Relaxed structures: Ga4PAs2Sb

In Ga4PAs2Sb, one As atom in 8 was replaced by N or S. All runs used one cell of 32 atoms, in which the atoms and the lattice relaxed.

N substituting for As in Ga4PAs2Sb (P-4m2), 1 in 8, relaxed in r2SCAN (VASP):
32
Lattice="0 8.0323 0 -8.0201 0 0 4.0101 4.0162 11.2361" pbc="T T T"
P -6.08 1.956 0.075
P -1.94 1.956 0.075
P -6.08 6.077 0.075
P -1.94 6.077 0.075
Ga -6.063 4.016 1.29
Ga -1.958 4.016 1.29
Ga -6.279 8.032 1.475
Ga -1.741 8.032 1.475
As -4.01 4.016 2.645
As -4.01 8.032 2.642
N 0 8.032 2.61
As 0 4.016 2.715
Ga 0 1.68 3.805
Ga 0 6.352 3.805
Ga -4.01 1.992 4.033
Ga -4.01 6.04 4.033
Sb -1.937 6.091 5.545
Sb 1.937 6.091 5.545
Sb -1.937 9.974 5.545
Sb 1.937 9.974 5.545
Ga -1.925 4.016 7.093
Ga 1.925 4.016 7.093
Ga -1.984 8.032 7.248
Ga 1.984 8.032 7.248
As -4.01 4.016 8.434
As 0 4.016 8.591
As -4.01 8.032 8.591
As 0 8.032 8.716
Ga -4.01 5.99 9.923
Ga -4.01 10.075 9.923
Ga 0 5.96 10.073
Ga 0 10.105 10.073

N substituting for As in Ga4PAs2Sb (P-4m2), 1 in 8, relaxed in PBEsol (VASP):
32
Lattice="0 8.0214 0 -8.0017 0 0 4.0009 4.0107 11.2034" pbc="T T T"
P -6.068 1.951 0.079
P -1.934 1.951 0.079
P -6.068 6.071 0.079
P -1.934 6.071 0.079
Ga -6.053 4.011 1.284
Ga -1.949 4.011 1.284
Ga -6.27 8.021 1.474
Ga -1.731 8.021 1.474
As -4.001 4.011 2.638
As -4.001 8.021 2.625
N 0 8.021 2.594
As 0 4.011 2.723
Ga 0 1.666 3.776
Ga 0 6.355 3.776
Ga -4.001 1.987 4.024
Ga -4.001 6.035 4.024
Sb -1.922 6.088 5.527
Sb 1.922 6.088 5.527
Sb -1.922 9.955 5.527
Sb 1.922 9.955 5.527
Ga -1.913 4.011 7.063
Ga 1.913 4.011 7.063
Ga -1.974 8.021 7.234
Ga 1.974 8.021 7.234
As -4.001 4.011 8.396
As 0 4.011 8.569
As -4.001 8.021 8.569
As 0 8.021 8.705
Ga -4.001 5.976 9.893
Ga -4.001 10.067 9.893
Ga 0 5.949 10.055
Ga 0 10.094 10.055

S substituting for As in Ga4PAs2Sb (P-4m2), 1 in 8, relaxed in r2SCAN (VASP):
32
Lattice="0 8.1381 0 -8.1481 0 0 4.0741 4.0691 11.399" pbc="T T T"
P -6.128 2.027 0.01
P -2.02 2.027 0.01
P -6.128 6.112 0.01
P -2.02 6.112 0.01
Ga -6.103 4.069 1.29
Ga -2.045 4.069 1.29
Ga -6.083 8.138 1.297
Ga -2.065 8.138 1.297
As -4.074 4.069 2.692
As 0 4.069 2.664
As -4.074 8.138 2.729
S 0 8.138 2.669
Ga -4.074 2.048 4.103
Ga 0 2.046 4.067
Ga -4.074 6.09 4.103
Ga 0 6.092 4.067
Sb -2.026 6.126 5.69
Sb 2.026 6.126 5.69
Sb -2.026 10.151 5.69
Sb 2.026 10.151 5.69
Ga -2.014 4.069 7.287
Ga 2.014 4.069 7.287
Ga -2.028 8.138 7.34
Ga 2.028 8.138 7.34
As -4.074 4.069 8.669
As 0 4.069 8.704
As -4.074 8.138 8.715
As 0 8.138 8.746
Ga -4.074 6.087 10.09
Ga 0 6.082 10.125
Ga -4.074 10.19 10.09
Ga 0 10.194 10.125

S substituting for As in Ga4PAs2Sb (P-4m2), 1 in 8, relaxed in PBEsol (VASP):
32
Lattice="0 8.1224 0 -8.1327 0 0 4.0663 4.0612 11.3621" pbc="T T T"
P -6.12 2.022 0.01
P -2.013 2.022 0.01
P -6.12 6.1 0.01
P -2.013 6.1 0.01
Ga -6.092 4.061 1.281
Ga -2.04 4.061 1.281
Ga -6.077 8.122 1.291
Ga -2.055 8.122 1.291
As -4.066 4.061 2.68
As 0 4.061 2.653
As -4.066 8.122 2.718
S 0 8.122 2.663
Ga -4.066 2.044 4.086
Ga 0 2.036 4.054
Ga -4.066 6.079 4.086
Ga 0 6.086 4.054
Sb -2.023 6.118 5.672
Sb 2.023 6.118 5.672
Sb -2.023 10.127 5.672
Sb 2.023 10.127 5.672
Ga -2.008 4.061 7.259
Ga 2.008 4.061 7.259
Ga -2.021 8.122 7.321
Ga 2.021 8.122 7.321
As -4.066 4.061 8.634
As 0 4.061 8.677
As -4.066 8.122 8.687
As 0 8.122 8.729
Ga -4.066 6.074 10.057
Ga 0 6.067 10.101
Ga -4.066 10.17 10.057
Ga 0 10.178 10.101
